Relaxed structures: Cs3AlO3

In Cs3AlO3, one O atom in 12 (site 2 of 3) was replaced by H or P. All runs used one cell of 28 atoms, in which the atoms and the lattice relaxed.

P substituting for O (site 2 of 3) in Cs3AlO3 (P21/c), 1 in 12, spin-polarized, relaxed in PBEsol (VASP):
28
Lattice="-2.961 -0.0011 6.4911 8.1426 -0.0695 -0.0029 -0.1176 13.0398 -0.0508" pbc="T T T"
Cs 3.522 11.263 0.044
O 0.29 11.902 0.14
Cs 5.831 5.676 0.225
Cs 1.96 7.149 0.263
Cs 6.817 9.226 0.596
O 1.981 1.203 1.197
O 5.72 12.441 1.317
O 0.475 5.236 1.764
O 4.6 7.527 2.013
Cs -0.558 2.304 2.372
Cs 2.92 4.628 3.028
Cs 0.812 12.136 2.954
Cs 4.196 0.89 3.164
O 6.08 5.299 3.265
Al -0.261 5.578 3.322
Al 5.45 6.988 3.461
P -0.421 8.042 3.577
Cs 2.767 8.955 3.599
Cs 5.737 10.903 3.905
O 0.499 4.729 4.665
O -0.836 0.475 4.857
O 4.585 7.27 4.962
O 3.007 11.774 4.96
Cs -2.097 3.828 5.756
Cs 1.267 1.996 5.958
O 4.613 1.124 6.076
Al -1.836 0.505 6.307
Al 3.776 12.516 6.377
